Relaxed structures: In2Ga6Se5S3

Biaxial strain was applied to In2Ga6Se5S3 in the (0001) plane. Positive strain is tensile. Indices refer to the conventional cell of the ordered crystal (P3m1). The atoms and the rest of the lattice relaxed, so that the only stress is the imposed one.

In2Ga6Se5S3 (P3m1), relaxed in r2SCAN+D3(BJ) (VASP):
{"group": "P3m1", "cell": {"a": 3.748, "c": 32.214}, "sites": [["Ga", "1a", 0, 0, 0.4612], ["Ga", "1a", 0, 0, 0.5368], ["Ga", "1a", 0, 0, 0.957], ["Ga", "1b", "1/3", "2/3", 0.2186], ["Ga", "1b", "1/3", "2/3", 0.294], ["Ga", "1c", "2/3", "1/3", 0.7026], ["In", "1a", 0, 0, 0.0381], ["In", "1c", "2/3", "1/3", 0.7836], ["S", "1a", 0, 0, 0.6716], ["S", "1b", "1/3", "2/3", 0.4305], ["S", "1c", "2/3", "1/3", 0.926], ["Se", "1a", 0, 0, 0.1826], ["Se", "1a", 0, 0, 0.33], ["Se", "1a", 0, 0, 0.8275], ["Se", "1b", "1/3", "2/3", 0.5728], ["Se", "1c", "2/3", "1/3", 0.082]]}

In2Ga6Se5S3 (P3m1), -0.75% biaxial strain in the (0001) plane, relaxed in r2SCAN+D3(BJ) (VASP) (doubtful):
{"group": "P3m1", "cell": {"a": 3.719, "c": 32.335}, "sites": [["Ga", "1a", 0, 0, 0.4614], ["Ga", "1a", 0, 0, 0.5368], ["Ga", "1a", 0, 0, 0.9572], ["Ga", "1b", "1/3", "2/3", 0.2187], ["Ga", "1b", "1/3", "2/3", 0.2938], ["Ga", "1c", "2/3", "1/3", 0.7028], ["In", "1a", 0, 0, 0.0379], ["In", "1c", "2/3", "1/3", 0.7834], ["S", "1a", 0, 0, 0.6715], ["S", "1b", "1/3", "2/3", 0.4304], ["S", "1c", "2/3", "1/3", 0.9259], ["Se", "1a", 0, 0, 0.1825], ["Se", "1a", 0, 0, 0.33], ["Se", "1a", 0, 0, 0.8277], ["Se", "1b", "1/3", "2/3", 0.573], ["Se", "1c", "2/3", "1/3", 0.0822]]}

In2Ga6Se5S3 (P3m1), -0.75% biaxial strain in the (0001) plane, relaxed in PBE+D3(BJ) (Quantum ESPRESSO):
{"group": "P3m1", "cell": {"a": 3.731, "c": 31.945}, "sites": [["Ga", "1a", 0, 0, 0.4607], ["Ga", "1a", 0, 0, 0.5372], ["Ga", "1a", 0, 0, 0.9571], ["Ga", "1b", "1/3", "2/3", 0.2177], ["Ga", "1b", "1/3", "2/3", 0.2941], ["Ga", "1c", "2/3", "1/3", 0.7019], ["In", "1a", 0, 0, 0.039], ["In", "1c", "2/3", "1/3", 0.7839], ["S", "1a", 0, 0, 0.6697], ["S", "1b", "1/3", "2/3", 0.4287], ["S", "1c", "2/3", "1/3", 0.9248], ["Se", "1a", 0, 0, 0.1803], ["Se", "1a", 0, 0, 0.3316], ["Se", "1a", 0, 0, 0.8293], ["Se", "1b", "1/3", "2/3", 0.5746], ["Se", "1c", "2/3", "1/3", 0.0844]]}

In2Ga6Se5S3 (P3m1), -1.5% biaxial strain in the (0001) plane, relaxed in r2SCAN+D3(BJ) (VASP):
{"group": "P3m1", "cell": {"a": 3.691, "c": 32.462}, "sites": [["Ga", "1a", 0, 0, 0.4617], ["Ga", "1a", 0, 0, 0.5367], ["Ga", "1a", 0, 0, 0.9574], ["Ga", "1b", "1/3", "2/3", 0.2188], ["Ga", "1b", "1/3", "2/3", 0.2935], ["Ga", "1c", "2/3", "1/3", 0.7028], ["In", "1a", 0, 0, 0.0377], ["In", "1c", "2/3", "1/3", 0.7832], ["S", "1a", 0, 0, 0.6713], ["S", "1b", "1/3", "2/3", 0.4304], ["S", "1c", "2/3", "1/3", 0.9259], ["Se", "1a", 0, 0, 0.1823], ["Se", "1a", 0, 0, 0.3301], ["Se", "1a", 0, 0, 0.8277], ["Se", "1b", "1/3", "2/3", 0.5732], ["Se", "1c", "2/3", "1/3", 0.0823]]}

In2Ga6Se5S3 (P3m1), -1.5% biaxial strain in the (0001) plane, relaxed in PBE+D3(BJ) (Quantum ESPRESSO):
{"group": "P3m1", "cell": {"a": 3.703, "c": 32.087}, "sites": [["Ga", "1a", 0, 0, 0.4609], ["Ga", "1a", 0, 0, 0.5371], ["Ga", "1a", 0, 0, 0.957], ["Ga", "1b", "1/3", "2/3", 0.218], ["Ga", "1b", "1/3", "2/3", 0.294], ["Ga", "1c", "2/3", "1/3", 0.7023], ["In", "1a", 0, 0, 0.0385], ["In", "1c", "2/3", "1/3", 0.7838], ["S", "1a", 0, 0, 0.6698], ["S", "1b", "1/3", "2/3", 0.4287], ["S", "1c", "2/3", "1/3", 0.9245], ["Se", "1a", 0, 0, 0.1803], ["Se", "1a", 0, 0, 0.3317], ["Se", "1a", 0, 0, 0.8294], ["Se", "1b", "1/3", "2/3", 0.5748], ["Se", "1c", "2/3", "1/3", 0.0843]]}

In2Ga6Se5S3 (P3m1), -2.25% biaxial strain in the (0001) plane, relaxed in r2SCAN+D3(BJ) (VASP):
{"group": "P3m1", "cell": {"a": 3.663, "c": 32.6}, "sites": [["Ga", "1a", 0, 0, 0.4621], ["Ga", "1a", 0, 0, 0.5367], ["Ga", "1a", 0, 0, 0.9574], ["Ga", "1b", "1/3", "2/3", 0.2189], ["Ga", "1b", "1/3", "2/3", 0.2933], ["Ga", "1c", "2/3", "1/3", 0.7031], ["In", "1a", 0, 0, 0.0373], ["In", "1c", "2/3", "1/3", 0.783], ["S", "1a", 0, 0, 0.6713], ["S", "1b", "1/3", "2/3", 0.4305], ["S", "1c", "2/3", "1/3", 0.9256], ["Se", "1a", 0, 0, 0.1822], ["Se", "1a", 0, 0, 0.3301], ["Se", "1a", 0, 0, 0.8279], ["Se", "1b", "1/3", "2/3", 0.5734], ["Se", "1c", "2/3", "1/3", 0.0822]]}

In2Ga6Se5S3 (P3m1), -2.25% biaxial strain in the (0001) plane, relaxed in PBE+D3(BJ) (Quantum ESPRESSO):
{"group": "P3m1", "cell": {"a": 3.675, "c": 32.265}, "sites": [["Ga", "1a", 0, 0, 0.4609], ["Ga", "1a", 0, 0, 0.5367], ["Ga", "1a", 0, 0, 0.9576], ["Ga", "1b", "1/3", "2/3", 0.218], ["Ga", "1b", "1/3", "2/3", 0.2936], ["Ga", "1c", "2/3", "1/3", 0.7026], ["In", "1a", 0, 0, 0.0386], ["In", "1c", "2/3", "1/3", 0.7837], ["S", "1a", 0, 0, 0.6699], ["S", "1b", "1/3", "2/3", 0.4284], ["S", "1c", "2/3", "1/3", 0.9248], ["Se", "1a", 0, 0, 0.1801], ["Se", "1a", 0, 0, 0.3315], ["Se", "1a", 0, 0, 0.8296], ["Se", "1b", "1/3", "2/3", 0.5746], ["Se", "1c", "2/3", "1/3", 0.0846]]}

In2Ga6Se5S3 (P3m1), -2.25% biaxial strain in the (0001) plane, other dimensions held, relaxed in r2SCAN+D3(BJ) (VASP):
{"group": "P3m1", "cell": {"a": 3.663, "c": 32.205}, "sites": [["Ga", "1a", 0, 0, 0.4614], ["Ga", "1a", 0, 0, 0.5367], ["Ga", "1a", 0, 0, 0.9572], ["Ga", "1b", "1/3", "2/3", 0.2187], ["Ga", "1b", "1/3", "2/3", 0.2938], ["Ga", "1c", "2/3", "1/3", 0.7025], ["In", "1a", 0, 0, 0.038], ["In", "1c", "2/3", "1/3", 0.7833], ["S", "1a", 0, 0, 0.6705], ["S", "1b", "1/3", "2/3", 0.4295], ["S", "1c", "2/3", "1/3", 0.9251], ["Se", "1a", 0, 0, 0.1816], ["Se", "1a", 0, 0, 0.331], ["Se", "1a", 0, 0, 0.8286], ["Se", "1b", "1/3", "2/3", 0.5738], ["Se", "1c", "2/3", "1/3", 0.0833]]}

In2Ga6Se5S3 (P3m1), -2.25% biaxial strain in the (0001) plane, other dimensions held, relaxed in PBE+D3(BJ) (Quantum ESPRESSO):
{"group": "P3m1", "cell": {"a": 3.675, "c": 31.834}, "sites": [["Ga", "1a", 0, 0, 0.4607], ["Ga", "1a", 0, 0, 0.5373], ["Ga", "1a", 0, 0, 0.9569], ["Ga", "1b", "1/3", "2/3", 0.2178], ["Ga", "1b", "1/3", "2/3", 0.2942], ["Ga", "1c", "2/3", "1/3", 0.7018], ["In", "1a", 0, 0, 0.0389], ["In", "1c", "2/3", "1/3", 0.7837], ["S", "1a", 0, 0, 0.6687], ["S", "1b", "1/3", "2/3", 0.4279], ["S", "1c", "2/3", "1/3", 0.9239], ["Se", "1a", 0, 0, 0.1795], ["Se", "1a", 0, 0, 0.3325], ["Se", "1a", 0, 0, 0.8301], ["Se", "1b", "1/3", "2/3", 0.5756], ["Se", "1c", "2/3", "1/3", 0.0854]]}
